Relaxed structures: C6H4Br2O2Se

In C6H4Br2O2Se, every Se atom was replaced by S or Te. Each began in the structure of C6H4Br2O2Se, and the atoms and the lattice relaxed within its symmetry.

C6H4Br2O2Se (Pc), relaxed in HSE06+D3 (VASP):
{"group": "Pc", "cell": {"a": 4.122, "b": 11.355, "c": 9.943, "beta": 109.92}, "sites": [["Br", "2a", 0.3722, 0.3024, 0.8521], ["Br", "2a", 0.3802, 0.3382, 0.4771], ["C", "2a", 0.0718, 0.2974, 0.2987], ["C", "2a", 0.6504, 0.2834, 0.0419], ["C", "2a", 0.6914, 0.1816, 0.1176], ["C", "2a", 0.6939, 0.0214, 0.6428], ["C", "2a", 0.7784, 0.0031, 0.8007], ["C", "2a", 0.9287, 0.1893, 0.2616], ["H", "2a", 0.516, 0.0946, 0.6045], ["H", "2a", 0.5442, 0.0124, 0.326], ["H", "2a", 0.9143, 0.079, 0.8607], ["H", "2a", 0.9267, 0.0387, 0.6166], ["O", "2a", 0.0071, 0.0952, 0.3503], ["O", "2a", 0.5227, 0.0802, 0.0651], ["Se", "2a", 0.9155, 0.4056, 0.1498]]}

C6H4Br2O2S (Pc), relaxed in rVV10 (our DFT code):
{"group": "Pc", "cell": {"a": 3.926, "b": 11.035, "c": 9.703, "beta": 108.87}, "sites": [["Br", "2a", 0.3842, 0.316, 0.8451], ["Br", "2a", 0.395, 0.3526, 0.4798], ["C", "2a", 0.0754, 0.3042, 0.297], ["C", "2a", 0.6575, 0.2907, 0.0429], ["C", "2a", 0.6845, 0.1833, 0.1173], ["C", "2a", 0.6916, 0.0274, 0.6409], ["C", "2a", 0.7725, 0.0105, 0.8028], ["C", "2a", 0.9274, 0.1909, 0.2639], ["H", "2a", 0.5092, 0.1041, 0.6008], ["H", "2a", 0.5245, 0.0035, 0.3296], ["H", "2a", 0.9205, 0.0882, 0.8636], ["H", "2a", 0.9376, 0.0417, 0.612], ["O", "2a", 0.0082, 0.0943, 0.357], ["O", "2a", 0.5034, 0.0789, 0.0619], ["S", "2a", 0.9221, 0.4041, 0.1509]]}

C6H4Br2O2Te (Pc), relaxed in rVV10 (our DFT code):
{"group": "Pc", "cell": {"a": 4.046, "b": 11.387, "c": 9.694, "beta": 106.71}, "sites": [["Br", "2a", 0.3498, 0.2968, 0.8462], ["Br", "2a", 0.3979, 0.3234, 0.4898], ["C", "2a", 0.0903, 0.2976, 0.3039], ["C", "2a", 0.6331, 0.2882, 0.0396], ["C", "2a", 0.6889, 0.1866, 0.1184], ["C", "2a", 0.6944, 0.0202, 0.6399], ["C", "2a", 0.7772, 0.0047, 0.8008], ["C", "2a", 0.9333, 0.1919, 0.2615], ["H", "2a", 0.5143, 0.0929, 0.6018], ["H", "2a", 0.5415, 0.0109, 0.3327], ["H", "2a", 0.9154, 0.081, 0.8586], ["H", "2a", 0.9287, 0.0353, 0.6062], ["O", "2a", 0.0112, 0.0946, 0.3488], ["O", "2a", 0.5182, 0.0841, 0.0668], ["Te", "2a", 0.9193, 0.4303, 0.1505]]}

C6H4Br2O2Te (Pc), relaxed in r2SCAN+D3(BJ) (our DFT code):
{"group": "Pc", "cell": {"a": 4.097, "b": 11.436, "c": 9.708, "beta": 106.92}, "sites": [["Br", "2a", 0.3516, 0.2939, 0.8501], ["Br", "2a", 0.3865, 0.3227, 0.4845], ["C", "2a", 0.0829, 0.2959, 0.302], ["C", "2a", 0.6328, 0.2854, 0.0403], ["C", "2a", 0.69, 0.1846, 0.1186], ["C", "2a", 0.7, 0.0185, 0.6411], ["C", "2a", 0.7787, 0.0022, 0.8007], ["C", "2a", 0.9308, 0.1905, 0.2607], ["H", "2a", 0.5263, 0.0914, 0.6035], ["H", "2a", 0.5455, 0.014, 0.3306], ["H", "2a", 0.9114, 0.0777, 0.8593], ["H", "2a", 0.9324, 0.0329, 0.6094], ["O", "2a", 0.0076, 0.0953, 0.3476], ["O", "2a", 0.5264, 0.0832, 0.0676], ["Te", "2a", 0.9106, 0.425, 0.1496]]}

C6H4Br2O2Te (Pc), held on the lattice of C6H4Br2O2Se, relaxed in HSE06+D3 (VASP):
{"group": "Pc", "cell": {"a": 4.122, "b": 11.361, "c": 9.944, "beta": 109.89}, "sites": [["Br", "2a", 0.3535, 0.291, 0.8457], ["Br", "2a", 0.4118, 0.3248, 0.4822], ["C", "2a", 0.0986, 0.2958, 0.3004], ["C", "2a", 0.6445, 0.2828, 0.0355], ["C", "2a", 0.6831, 0.0196, 0.645], ["C", "2a", 0.6926, 0.1838, 0.1163], ["C", "2a", 0.7716, 0.0004, 0.3025], ["C", "2a", 0.9369, 0.1911, 0.2602], ["H", "2a", 0.4995, 0.0912, 0.6077], ["H", "2a", 0.54, 0.0188, 0.3287], ["H", "2a", 0.9041, 0.0755, 0.8635], ["H", "2a", 0.9134, 0.0398, 0.6181], ["O", "2a", 0.0068, 0.097, 0.349], ["O", "2a", 0.5185, 0.0826, 0.0673], ["Te", "2a", 0.9386, 0.4217, 0.1435]]}

C6H4Br2O2Te (Pc), held on the lattice of C6H4Br2O2Se, relaxed in rVV10 (our DFT code):
{"group": "Pc", "cell": {"a": 3.962, "b": 11.113, "c": 9.735, "beta": 108.06}, "sites": [["Br", "2a", 0.3519, 0.2959, 0.8393], ["Br", "2a", 0.4345, 0.3256, 0.4881], ["C", "2a", 0.1157, 0.2976, 0.3012], ["C", "2a", 0.6453, 0.2873, 0.0343], ["C", "2a", 0.6769, 0.0253, 0.6433], ["C", "2a", 0.6888, 0.1852, 0.1165], ["C", "2a", 0.7647, 0.0075, 0.804], ["C", "2a", 0.9402, 0.1911, 0.2612], ["H", "2a", 0.4873, 0.0988, 0.6052], ["H", "2a", 0.524, 0.0098, 0.334], ["H", "2a", 0.9062, 0.0854, 0.8639], ["H", "2a", 0.9152, 0.0436, 0.6112], ["O", "2a", 0.0074, 0.0939, 0.3527], ["O", "2a", 0.501, 0.0817, 0.0672], ["Te", "2a", 0.9544, 0.4312, 0.1436]]}

C6H4Br2O2Te (Pc), held on the lattice of C6H4Br2O2Se, relaxed in r2SCAN+D3(BJ) (our DFT code):
{"group": "Pc", "cell": {"a": 4.003, "b": 11.189, "c": 9.747, "beta": 108.48}, "sites": [["Br", "2a", 0.3507, 0.2924, 0.8417], ["Br", "2a", 0.426, 0.3251, 0.4831], ["C", "2a", 0.1099, 0.2961, 0.299], ["C", "2a", 0.6432, 0.2843, 0.0341], ["C", "2a", 0.6824, 0.0229, 0.6449], ["C", "2a", 0.6892, 0.1834, 0.1162], ["C", "2a", 0.7664, 0.0037, 0.8044], ["C", "2a", 0.9385, 0.1902, 0.2603], ["H", "2a", 0.4989, 0.0965, 0.6075], ["H", "2a", 0.5275, 0.0146, 0.3319], ["H", "2a", 0.9021, 0.0804, 0.8656], ["H", "2a", 0.9198, 0.0406, 0.6155], ["O", "2a", 0.0052, 0.0956, 0.3519], ["O", "2a", 0.5084, 0.0811, 0.0676], ["Te", "2a", 0.9452, 0.4257, 0.1418]]}
